Mn4Si3Sb5 (P-4m2)

The starting structure is that of Zr4Si3Sb5 (P-4m2), with Zr replaced by Mn.

Method
VASP relaxed the atoms and the lattice in PBE, with PBE PAW potentials (Si, Mn_pv, Sb), a 520 eV cutoff, Gaussian smearing of 0.1 eV and 7×7×2 k-points along the computed cell's own vectors. The spins are collinear and spin–orbit coupling is left out, so no moment has an orbital part. An atom's moment is the part within a sphere round it, so the atoms' moments needn't add up to the cell's. In a test, such moments on V to Ni lay typically 0.2 to 0.4 μB from measured ordered moments. In a test, a search of spin orders like the one below ended with antiparallel spins for three in four known antiferromagnets, and with parallel ones for seven in eight ferromagnets.

Computing times, on virtual CPUs of a shared Intel Xeon server
Method | k-points | Work | Runs | Total CPU time
PBE (VASP) | 7×7×2 | 1 cell of 12 atoms, relaxed | 8 | 3.8 h
A total includes any relaxation, mostly from another method's geometry, and further runs for band edges, spin states, other properties or references, whose cells and meshes can differ.

The PBE formation energy is against the pure elements, each relaxed by the same method, and has no fitted corrections. In a test on known compounds, such values lay typically 0.05 eV per atom from measured enthalpies, and over 0.18 in one case of ten.

Results
Net spin moment of the 12-atom cell: PBE gives 8.92 μB
Formation energy: PBE gives 0.068 eV/atom
Volume: PBE gives 17.73 Å³ per atom

In PBE the state given has parallel spins, and no gap or one of under 0.1 eV. Its spins started with sizes of 4 μB on Mn. The crystal was first relaxed from a start with parallel spins, and two other patterns of signs were then tried at that geometry. The first state is the one given. The nearest other had antiparallel spins that cancel, and lay 81 meV per atom of Mn above it. An order that wasn't tried may lie lower. The relaxation kept the symmetry of the atoms and their starting spins. Any distortions of under 0.02 Å were then averaged out.

As the formation energy is positive, the crystal is unstable against its elements in this method.

Structure
The crystal is tetragonal, P-4m2 (No. 115), with a = 3.739 Å, c = 15.215 Å. These and the sites are of the conventional cell, and the computed one has 12 atoms.

Element | Site | Position | Spin moment in PBE (μB)
Si | 1c | 1/2, 1/2, 1/2 | −0.07
Si | 1a | 0, 0, 0 | −0.02
Si | 1d | 0, 0, 1/2 | −0.07
Mn | 2g | 1/2, 0, 0.3931 | 1.73
Mn | 2g | 0, 1/2, 0.1343 | 3.03
Sb | 2g | 1/2, 0, 0.2013 | −0.09
Sb | 2g | 0, 1/2, 0.3238 | −0.04
Sb | 1b | 1/2, 1/2, 0 | −0.02